Computed properties of BaLa2SnO6 (P4/mmm)

This crystal was built from BaTi2ZrO6 (P4/mmm; itself made from LaAlO3 by substitution) by replacing Zr by Sn, then replacing Ti by La.

Method
The geometry is from r2SCAN (VASP, 520 eV cutoff) under symmetry constraints. Values from PBEsol (VASP) and the machine-learned potential SevenNet-0 follow a separate relaxation.

Computing times, on virtual CPUs of a shared Intel Xeon server
Method | k-points | One run
r2SCAN (VASP) | 9×9×4 | 4.8 min on 4 CPUs
PBEsol (VASP) | 9×9×4 | 6 min on 2 CPUs
r2SCAN+rVV10 (VASP) | 9×9×4 | 8.9 min on 2 CPUs
TASK (VASP) | 9×9×4 | 6.1 min on 2 CPUs
HSEsol (VASP) | 5×5×3 | 16 min on 16 CPUs
SevenNet-0 | n/a | under 1 s on 1 CPU
One run is the wall time to compute the 10-atom cell from scratch, at fixed geometry with those k-points, plus any analysis of its bands, orbitals and charges, which differs between methods.

A machine-learned potential finds that this structure, once disturbed, distorts and gains at least 589 meV per atom. Optical values are for the mean permittivity over polarisations, from direct transitions, broadened by 0.1 eV or more, and lack excitons, local fields and phonons. They have a k-mesh of their own (14×14×6), which can leave them a few per cent off. Free electrons have Gaussian fillings of 0.2 eV here, and an assumed damping of 0.1 eV. In tests on transparent crystals, the index at 589 nm was typically 11% too high in PBEsol and 6% too high in r2SCAN. In tests on known metals, the reflectance of orange or red light was typically 5 points off, but up to 30 in coloured ones such as copper and gold. In tests on known crystals, the index and extinction at 193 nm were typically 0.1 off, and at times 0.6.

Structure
data_BaLa2SnO6
_symmetry_space_group_name_H-M 'P4/mmm'
_symmetry_Int_Tables_number 123
_cell_length_a 4.529
_cell_length_b 4.529
_cell_length_c 9.076
_cell_angle_alpha 90
_cell_angle_beta 90
_cell_angle_gamma 90
loop_
_atom_site_label
_atom_site_fract_x
_atom_site_fract_y
_atom_site_fract_z
O1 0 0.5 0.2523
O2 0 0 0
O3 0 0 0.5
La1 0 0 0.2481
Sn1 0.5 0.5 0
Ba1 0.5 0.5 0.5

Properties
Property | Method and value
Formation energy (eV/atom) | r2SCAN gives −2.183, PBEsol gives −2.088
Volume per atom (Å³) | r2SCAN gives 18.61, PBEsol gives 18.15, SevenNet-0 gives 18.84
Reflectance at 589 nm (%) | r2SCAN gives 2.9, PBEsol gives 6.0
Refractive index at 589 nm | r2SCAN gives 1.09, PBEsol gives 1.56
Extinction coefficient at 193 nm | r2SCAN gives 0.48, PBEsol gives 0.88

It has no band gap in r2SCAN, and the states at the Fermi level are mainly O p. The hybrid HSE06 in the program VASP has no result, as it failed a test of convergence.

Stability
At 0 K, SevenNet-0 finds it unstable, with imaginary vibration at the zone centre (down to 198i cm⁻¹).